Relaxed structures: LaPd3S4

One point defect at a time was put into LaPd3S4: Pd vacancy; La vacancy. The perfect cell has 32 atoms. Its lattice was held, and the atoms relaxed.

LaPd3S4 (Pm-3n), relaxed in SOGGA11 (VASP):
{"group": "Pm-3n", "cell": {"a": 6.703}, "sites": [["La", "2a", 0, 0, 0], ["Pd", "6c", 0, 0.5, 0.25], ["S", "8e", 0.25, 0.25, 0.25]]}

A neutral Pd vacancy in LaPd3S4 (Pm-3n), 32-atom cell, relaxed in r2SCAN (VASP):
{"group": "I-42m", "cell": {"a": 9.565, "c": 13.527}, "sites": [["La", "8i", 0.2466, 0.2466, 0.3776], ["Pd", "2a", 0, 0, 0], ["Pd", "4e", 0, 0, 0.2471], ["Pd", "16j", 0.1183, 0.379, 0.1237], ["S", "8f", 0, 0.2507, 0], ["S", "8g", 0, 0.2578, 0.5], ["S", "16j", 0.0006, 0.2502, 0.7498]]}

A neutral Pd vacancy in LaPd3S4 (Pm-3n), 32-atom cell, relaxed in PBEsol (VASP):
{"group": "I-42m", "cell": {"a": 9.445, "c": 13.357}, "sites": [["La", "8i", 0.2474, 0.2474, 0.3774], ["Pd", "2a", 0, 0, 0], ["Pd", "4e", 0, 0, 0.2448], ["Pd", "16j", 0.1187, 0.3797, 0.1238], ["S", "8f", 0, 0.2508, 0], ["S", "8g", 0, 0.2549, 0.5], ["S", "16j", 0.0001, 0.2505, 0.7501]]}

A neutral La vacancy in LaPd3S4 (Pm-3n), 32-atom cell, relaxed in r2SCAN (VASP):
{"group": "Fm-3", "cell": {"a": 13.527}, "sites": [["La", "4b", 0, 0, 0.5], ["La", "8c", 0.25, 0.25, 0.25], ["Pd", "48h", 0, 0.123, 0.2473], ["S", "32f", 0.1244, 0.1244, 0.3756], ["S", "32f", 0.1249, 0.1249, 0.1249]]}

A neutral La vacancy in LaPd3S4 (Pm-3n), 32-atom cell, relaxed in PBEsol (VASP):
{"group": "Fm-3", "cell": {"a": 13.357}, "sites": [["La", "4b", 0, 0, 0.5], ["La", "8c", 0.25, 0.25, 0.25], ["Pd", "48h", 0, 0.1242, 0.248], ["S", "32f", 0.1242, 0.1242, 0.1242], ["S", "32f", 0.1247, 0.1247, 0.3753]]}

A neutral La vacancy in LaPd3S4 (Pm-3n), 32-atom cell, relaxed in SOGGA11 (VASP):
{"group": "Fm-3", "cell": {"a": 13.406}, "sites": [["La", "4b", 0, 0, 0.5], ["La", "8c", 0.25, 0.25, 0.25], ["Pd", "48h", 0, 0.1265, 0.2486], ["S", "32f", 0.1245, 0.1245, 0.3755], ["S", "32f", 0.1255, 0.1255, 0.1255]]}
